Tetragonal TiWCuAl from first principles

This crystal was built from TiTaCuAl (P4mm; itself made from TiAl by substitution) by replacing Ta by W.

PBEsol: plane-wave DFT (VASP), gave the structure
PET-OMat-S: machine-learned potential, relaxed for itself
LAK: meta-GGA DFT (VASP), at the PBEsol geometry

Computing times, on virtual CPUs of a shared server
Method | k-points | One run
PBEsol (VASP) | 15×15×5 | 2.8 min on 1 CPU
LAK (VASP) | 15×15×5 | 9.8 min on 2 CPUs
PET-OMat-S | n/a | under 1 s on 1 CPU
One run is the wall time to compute the 4-atom cell from scratch, at fixed geometry with those k-points, plus any analysis of its bands, orbitals and charges, which differs between methods.

The density of states is a broadened average over interpolated bands, and can be 20% or more from the value at the Fermi level itself. The Fermi velocity is from interpolated bands, which at times puts it 10 to 20% too low.

Tetragonal, P4mm (No. 99), with a = 2.714 Å, c = 7.866 Å
Al 1a (0, 0, 0.504)
Ti 1b (1/2, 1/2, 0.237)
Cu 1a (0, 0, 0.998)
W 1b (1/2, 1/2, 0.761)

Formation energy (eV/atom): PBEsol gives −0.018, PET-OMat-S gives −0.020
Volume per atom (Å³): PBEsol gives 14.49, PET-OMat-S gives 14.91
Bulk modulus (GPa): PET-OMat-S gives 158
Density of states at E_F (states/eV per atom): PBEsol gives 0.78, LAK gives 0.70
Mean Fermi velocity (10⁵ m/s): PBEsol gives 2.6, LAK gives 2.7

It has no band gap in PBEsol, and the states at the Fermi level are mainly Ti d and W d. The force field EAM has no result, as it relaxes the crystal to another structure.

At 0 K, PET-OMat-S finds no imaginary vibration in a supercell of 64 atoms.